Relaxed structures: PtSeTe

Films of PtSeTe with (010) faces were cut to different thicknesses. Each has the bulk's composition, and bare surfaces. Indices refer to the conventional cell of the ordered crystal (P21/m). On the hexagonal axes of the simpler crystal in which Se and Te aren't told apart, (010) is of the type {11-20}. The in-plane lattice was held at the bulk's, and all atoms relaxed.

The (010) surface of PtSeTe (P21/m), 3.9 Å film, relaxed in PBEsol (VASP):
6
Lattice="6.7536 -0.0012 0 -0.0603 5.0143 0 0 0 14.9577" pbc="T T F"
Te 3.527 1.472 6.564
Se 6.455 3.383 6.701
Pt 1.484 4.96 7.046
Pt 5.209 0.053 7.911
Se 0.238 1.63 8.256
Te 3.166 3.541 8.393
